Crystal record: AgAu2Sn (F-43m)

This crystal was modelled from AgCu2Sn (F-43m; itself made from Cu3Sn by substitution) by replacing Cu by Au.

How was it computed?
Quantum ESPRESSO relaxed the cell in PBEsol, with GBRV 1.5 ultrasoft PBEsol pseudopotentials, cutoffs of 60 Ry for the orbitals and 480 Ry for the density, and Gaussian smearing of 0.1 eV. A copy was also relaxed with the machine-learned potential MACE-MPA-0 and PBE (VASP).

Computing times, on virtual CPUs of a shared server
Method | k-points | One run
PBEsol (Quantum ESPRESSO) | 11×11×11 | 1.8 min on 4 CPUs
PBE (VASP) | 11×11×11 | not given
revTPSS (VASP) | 11×11×11 | not given
MACE-MPA-0 | n/a | under 1 s on 1 CPU
One run is the wall time to compute the 4-atom cell from scratch, at fixed geometry with those k-points, plus any analysis of its bands, orbitals and charges, which differs between methods.

A machine-learned potential finds that this structure, once disturbed, distorts and gains at least 55 meV per atom. The density of states is a broadened average over interpolated bands, and can be 20% or more from the value at the Fermi level itself. The Fermi velocity is from interpolated bands, which at times puts it 10 to 20% too low.

What does the calculation predict?
Property | PBEsol | MACE-MPA-0 | PBE
Formation energy (eV/atom) | −0.037 | −0.033 | −0.033
Volume per atom (Å³) | 18.49 | 19.65 | 19.71
Density of states at E_F (states/eV per atom) | 0.27 | n/a | 0.27
Mean Fermi velocity (10⁵ m/s) | 9.4 | n/a | 9.4

It has no band gap in PBEsol.

What is known of its stability?
At 0 K, MACE-MPA-0 finds it unstable against strain.

Where are the atoms?
data_AgAu2Sn
_symmetry_space_group_name_H-M 'F-43m'
_symmetry_Int_Tables_number 216
_cell_length_a 6.664
_cell_length_b 6.664
_cell_length_c 6.664
_cell_angle_alpha 90
_cell_angle_beta 90
_cell_angle_gamma 90
loop_
_atom_site_label
_atom_site_fract_x
_atom_site_fract_y
_atom_site_fract_z
Au1 0 0 0.5
Au2 0.25 0.25 0.75
Ag1 0.25 0.25 0.25
Sn1 0 0 0